Tetragonal Ba2SrGa from first principles

The starting structure is a calculated one from the Alexandria database (agm001137329).

How was it computed?
Structure relaxed by r2SCAN in our DFT code. Also run on that structure: the hybrid HSE06 (our DFT code). Relaxed separately: PBEsol (our DFT code) and the machine-learned potential PET-OMAD-S.

Computing times, on virtual CPUs of a shared AMD EPYC server
Method | k-points | One run
r2SCAN (our DFT code) | 9×9×4 | 29 s on 1 CPU
r2SCAN (VASP) | 9×9×4 | not given
PBEsol (our DFT code) | 9×9×4 | 20 s on 1 CPU
MS-PBEl (VASP) | 9×9×4 | not given
r2SCAN+SOC (our DFT code) | 9×9×4 | 66 s on 1 CPU
HSE06 (our DFT code) | 9×9×4 | 30 s on 6 CPUs
PET-OMAD-S | n/a | under 1 s on 1 CPU
One run is the wall time to compute the 4-atom cell from scratch, at fixed geometry with those k-points, plus any analysis of its bands, orbitals and charges, which differs between methods.

The Fermi velocity is from interpolated bands, which at times puts it 10 to 20% too low. HSE06 tends to make a metal's bands too wide and its moments too large, so a GGA is often nearer to measurement. The density of states is a broadened average over interpolated bands, and can be 20% or more from the value at the Fermi level itself.

Where are the atoms?
The crystal is tetragonal (P4/mmm). Its primitive cell in POSCAR format:
Ba2SrGa
1.0
4.1828 0 0
0 4.1828 0
0 0 10.7875
Ga Sr Ba
1 1 2
Direct
0.5 0.5 0.5
0.5 0.5 0
0 0 0.3263
0 0 0.6737

What does the calculation predict?
Formation energy (eV/atom): r2SCAN gives −0.225, PBEsol gives −0.200, PET-OMAD-S gives −0.196
Volume per atom (Å³): r2SCAN gives 47.18, PBEsol gives 43.29, PET-OMAD-S gives 43.17
Bulk modulus (GPa): PBEsol gives 16, PET-OMAD-S gives 14
Density of states at E_F (states/eV per atom): r2SCAN gives 0.78, HSE06 gives 0.61, PBEsol gives 0.88
Shear modulus (GPa): PBEsol gives 11, PET-OMAD-S gives 11
Debye temperature from elasticity (K): PBEsol gives 154, PET-OMAD-S gives 149
Highest phonon at Γ (cm⁻¹): PBEsol gives 106, PET-OMAD-S gives 108
Mean Fermi velocity (10⁵ m/s): r2SCAN gives 3.5, HSE06 gives 4.0, PBEsol gives 3.2

It has no band gap in r2SCAN. It has none in HSE06 either.

What is known of its stability?
At 0 K, PBEsol finds no imaginary vibration at the zone centre.